Co2IrMoO8 (C2/m)

The starting structure is that of CoMoO4 (C2/m), with the Mo on one of its sites replaced by Ir.

Method
VASP relaxed the atoms and the lattice in PBE+U, with PBE PAW potentials (O, Co, Mo_pv, Ir), a 520 eV cutoff, Gaussian smearing of 0.05 eV, U = 3.32 eV on Co d, U = 4.38 eV on Mo d and 4×4×3 k-points along the computed cell's own vectors. r2SCAN was run once at that geometry, with no U, from the same starting spins. The spins are collinear and spin–orbit coupling is left out, so no moment has an orbital part. An atom's moment is the part within a sphere round it, so the atoms' moments needn't add up to the cell's. In a test, such moments on V to Ni lay typically 0.2 to 0.4 μB from measured ordered moments. In a test, a search of spin orders like the one below ended with antiparallel spins for three in four known antiferromagnets, and with parallel ones for seven in eight ferromagnets.

Computing times, on virtual CPUs of a shared Intel Xeon server
Method | k-points | Work | Runs | Total CPU time
PBE+U (VASP) | 4×4×3 | 1 cell of 24 atoms, relaxed | 30 | 57 h
r2SCAN (VASP) | 4×4×3 | 1 cell of 24 atoms, fixed geometry | 1 | 6.3 h
A total includes any relaxation, mostly from another method's geometry, and further runs for band edges, spin states, other properties or references, whose cells and meshes can differ.

The PBE+U formation energy is against the pure elements, each relaxed by the same method but with no U on Co or Mo. It includes the fitted corrections of Wang et al. (2021) that the Materials Project uses: −0.687 eV for each O, −1.638 eV for each Co and −3.202 eV for each Mo. In a test on known compounds, such values lay typically 0.05 eV per atom from measured enthalpies, and over 0.18 in one case of ten. It doesn't show whether the crystal is stable against other compounds.

Structure
The crystal is monoclinic (C2/m). Its 24-atom cell in extended XYZ format, in Å:
24
Lattice="4.852 -4.3482 -0.0807 4.852 4.3482 -0.0807 -3.2542 0 7.2559" pbc="T T T"
O -0.323 -1.373 4.165
O 4.191 1.311 1.685
O 0.327 2.906 6.707
O 0.382 0 6.645
O 4.191 -1.311 1.685
O 4.446 0 4.03
O -0.323 1.373 4.165
O 2.259 -1.311 5.409
O 0.327 -2.906 6.707
O 2.004 0 3.065
O 2.259 1.311 5.409
O 6.068 0 0.45
O 6.772 1.373 2.929
O 6.123 2.906 0.388
O 6.772 -1.373 2.929
O 6.123 -2.906 0.388
Co 3.951 0 5.975
Co 2.499 0 1.12
Co 3.225 1.727 3.547
Co 3.225 -1.727 3.547
Mo 4.852 -1.838 -0.081
Mo 4.852 1.838 -0.081
Ir 0.807 0 4.657
Ir 5.643 0 2.437

Spin moments in μB, in the same order of atoms:
PBE+U: 0.38 0.00 −0.02 0.02 0.00 0.12 0.38 0.00 −0.02 0.12 0.00 0.02 0.38 −0.02 0.38 −0.02 −2.66 −2.66 2.75 2.75 0.03 0.03 0.81 0.81
r2SCAN: 0.45 0.00 −0.03 −0.01 0.00 0.08 0.45 0.00 −0.03 0.08 0.00 −0.01 0.45 −0.03 0.45 −0.03 −2.64 −2.64 2.72 2.72 0.04 0.04 0.79 0.79

Results
Property | Method and value
Net spin moment of the 24-atom cell | PBE+U gives 4.00 μB, r2SCAN gives 4.00 μB
Formation energy | PBE+U gives −1.436 eV/atom
Volume | PBE+U gives 12.66 Å³ per atom

In PBE+U the state given has antiparallel spins that don't cancel, and a gap at the computed k-points. Its spins started with sizes of 0.6 μB on Co and 1 μB on Ir. The crystal was first relaxed from a start with parallel spins, and two other patterns of signs were then tried at that geometry. The lower lay 36 meV per atom of Co or Ir below the first state, so it was relaxed in its turn and is the one given. The first had parallel spins, with a net moment of 16.00 μB for this cell. An order that wasn't tried may lie lower. The relaxation kept the symmetry of the atoms and their starting spins. Any distortions of under 0.02 Å were then averaged out.